Relaxed structures: MgNi4O5

One point defect at a time was put into MgNi4O5: O vacancy (site 1 of 3); O vacancy (site 2 of 3); Mg-on-Ni antisite (site 2 of 2). The perfect cell has 40 atoms. Its lattice was held, and the atoms relaxed.

MgNi4O5 (R-3m), spin-polarized, relaxed in PBEsol (VASP):
{"group": "R-3m", "cell": {"a": 2.945, "c": 35.356}, "sites": [["Mg", "3a", 0, 0, 0], ["Ni", "6c", 0, 0, 0.1993], ["Ni", "6c", 0, 0, 0.4006], ["O", "3b", 0, 0, 0.5], ["O", "6c", 0, 0, 0.101], ["O", "6c", 0, 0, 0.2997]]}

A neutral O vacancy (site 2 of 3) in MgNi4O5 (R-3m), 40-atom cell, spin-polarized, relaxed in PBEsol (VASP):
{"group": "R-3m", "cell": {"a": 5.89, "c": 35.356}, "sites": [["Mg", "3a", 0, 0, 0], ["Mg", "9e", 0, 0.5, 0], ["Ni", "6c", 0, 0, 0.1999], ["Ni", "6c", 0, 0, 0.4005], ["Ni", "18h", 0.0027, 0.5014, 0.5985], ["Ni", "18h", 0.012, 0.506, 0.197], ["O", "6c", 0, 0, 0.0982], ["O", "6c", 0, 0, 0.2987], ["O", "9d", 0, 0.5, 0.5], ["O", "18h", 0.0019, 0.501, 0.2997], ["O", "18h", 0.0099, 0.5049, 0.1035]]}
